Relaxed structures: Cu2CdSnSe4

Shear strain was applied to Cu2CdSnSe4 between [001] and [010]. The strain is the decrease of the right angle between them, in hundredths of a radian. Only the atoms relaxed in the strained cells.

Cu2CdSnSe4 (Pmm2), relaxed in LDA (SIESTA):
{"group": "Pmm2", "cell": {"a": 4.15, "b": 8.203, "c": 5.647}, "sites": [["Cd", "1a", 0, 0, 0.0183], ["Cu", "2h", 0.5, 0.2496, 0.5017], ["Se", "1c", 0.5, 0, 0.2888], ["Se", "1d", 0.5, 0.5, 0.2817], ["Se", "2g", 0, 0.2463, 0.7122], ["Sn", "1b", 0, 0.5, 0.9835]]}

Cu2CdSnSe4 (Pmm2), +1.5% shear strain between [001] and [010], relaxed in r2SCAN (VASP):
{"group": "Pm", "cell": {"a": 5.739, "b": 4.166, "c": 8.273, "beta": 90.86}, "sites": [["Cd", "1a", 0.0201, 0, 0.0019], ["Cu", "1b", 0.5004, 0.5, 0.2509], ["Cu", "1b", 0.5014, 0.5, 0.7503], ["Se", "1a", 0.7156, 0, 0.2505], ["Se", "1a", 0.7163, 0, 0.7479], ["Se", "1b", 0.2724, 0.5, 0.4988], ["Se", "1b", 0.2922, 0.5, 0.9983], ["Sn", "1a", 0.9817, 0, 0.5013]]}

Cu2CdSnSe4 (Pmm2), +1.5% shear strain between [001] and [010], relaxed in PBEsol (VASP):
{"group": "Pm", "cell": {"a": 5.707, "b": 4.134, "c": 8.207, "beta": 90.86}, "sites": [["Cd", "1a", 0.0189, 0, 0.0019], ["Cu", "1b", 0.5005, 0.5, 0.2514], ["Cu", "1b", 0.5013, 0.5, 0.75], ["Se", "1a", 0.7125, 0, 0.2479], ["Se", "1a", 0.7131, 0, 0.7504], ["Se", "1b", 0.2783, 0.5, 0.4988], ["Se", "1b", 0.293, 0.5, 0.9984], ["Sn", "1a", 0.9825, 0, 0.5012]]}

Cu2CdSnSe4 (Pmm2), +1.5% shear strain between [001] and [010], relaxed in LDA (SIESTA):
{"group": "Pm", "cell": {"a": 5.648, "b": 4.149, "c": 8.204, "beta": 90.86}, "sites": [["Cd", "1a", 0.0184, 0, 0.0029], ["Cu", "1b", 0.5009, 0.5, 0.2496], ["Cu", "1b", 0.5023, 0.5, 0.7505], ["Se", "1a", 0.7118, 0, 0.2459], ["Se", "1a", 0.7128, 0, 0.7534], ["Se", "1b", 0.2816, 0.5, 0.4983], ["Se", "1b", 0.2887, 0.5, 0.9977], ["Sn", "1a", 0.9834, 0, 0.5017]]}

Cu2CdSnSe4 (Pmm2), +3% shear strain between [001] and [010], relaxed in r2SCAN (VASP):
{"group": "Pm", "cell": {"a": 5.74, "b": 4.166, "c": 8.274, "beta": 91.72}, "sites": [["Cd", "1a", 0.0199, 0, 0.0039], ["Cu", "1b", 0.4993, 0.5, 0.2514], ["Cu", "1b", 0.5028, 0.5, 0.7516], ["Se", "1a", 0.715, 0, 0.2497], ["Se", "1a", 0.7168, 0, 0.7469], ["Se", "1b", 0.2725, 0.5, 0.4978], ["Se", "1b", 0.2918, 0.5, 0.9966], ["Sn", "1a", 0.982, 0, 0.5022]]}

Cu2CdSnSe4 (Pmm2), +3% shear strain between [001] and [010], relaxed in PBEsol (VASP):
{"group": "Pm", "cell": {"a": 5.708, "b": 4.134, "c": 8.208, "beta": 91.72}, "sites": [["Cd", "1a", 0.0189, 0, 0.0044], ["Cu", "1b", 0.4998, 0.5, 0.2515], ["Cu", "1b", 0.502, 0.5, 0.7503], ["Se", "1a", 0.7119, 0, 0.2474], ["Se", "1a", 0.7136, 0, 0.7498], ["Se", "1b", 0.2783, 0.5, 0.4974], ["Se", "1b", 0.2927, 0.5, 0.9964], ["Sn", "1a", 0.9827, 0, 0.5027]]}

Cu2CdSnSe4 (Pmm2), +3% shear strain between [001] and [010], relaxed in LDA (SIESTA):
{"group": "Pm", "cell": {"a": 5.648, "b": 4.149, "c": 8.204, "beta": 91.72}, "sites": [["Cd", "1a", 0.0186, 0, 0.0055], ["Cu", "1b", 0.5, 0.5, 0.2499], ["Cu", "1b", 0.5031, 0.5, 0.7509], ["Se", "1a", 0.7113, 0, 0.2453], ["Se", "1a", 0.7133, 0, 0.7527], ["Se", "1b", 0.2815, 0.5, 0.4969], ["Se", "1b", 0.2885, 0.5, 0.9956], ["Sn", "1a", 0.9836, 0, 0.5032]]}

Cu2CdSnSe4 (Pmm2), +4.5% shear strain between [001] and [010], relaxed in r2SCAN (VASP):
{"group": "Pm", "cell": {"a": 5.74, "b": 4.166, "c": 8.275, "beta": 92.58}, "sites": [["Cd", "1a", 0.02, 0, 0.006], ["Cu", "1b", 0.4988, 0.5, 0.2517], ["Cu", "1b", 0.5033, 0.5, 0.7521], ["Se", "1a", 0.7146, 0, 0.249], ["Se", "1a", 0.7172, 0, 0.7462], ["Se", "1b", 0.2725, 0.5, 0.4965], ["Se", "1b", 0.2914, 0.5, 0.9948], ["Sn", "1a", 0.9823, 0, 0.5036]]}

Cu2CdSnSe4 (Pmm2), +4.5% shear strain between [001] and [010], relaxed in PBEsol (VASP):
{"group": "Pm", "cell": {"a": 5.708, "b": 4.134, "c": 8.209, "beta": 92.58}, "sites": [["Cd", "1a", 0.019, 0, 0.0066], ["Cu", "1b", 0.4991, 0.5, 0.252], ["Cu", "1b", 0.5027, 0.5, 0.751], ["Se", "1a", 0.7115, 0, 0.2466], ["Se", "1a", 0.714, 0, 0.7491], ["Se", "1b", 0.2783, 0.5, 0.4962], ["Se", "1b", 0.2924, 0.5, 0.9946], ["Sn", "1a", 0.983, 0, 0.504]]}

Cu2CdSnSe4 (Pmm2), +4.5% shear strain between [001] and [010], relaxed in LDA (SIESTA):
{"group": "Pm", "cell": {"a": 5.649, "b": 4.149, "c": 8.205, "beta": 92.58}, "sites": [["Cd", "1a", 0.0189, 0, 0.0083], ["Cu", "1b", 0.4996, 0.5, 0.2499], ["Cu", "1b", 0.5035, 0.5, 0.7512], ["Se", "1a", 0.7109, 0, 0.2449], ["Se", "1a", 0.7137, 0, 0.7523], ["Se", "1b", 0.2814, 0.5, 0.4951], ["Se", "1b", 0.2881, 0.5, 0.9934], ["Sn", "1a", 0.9839, 0, 0.5049]]}
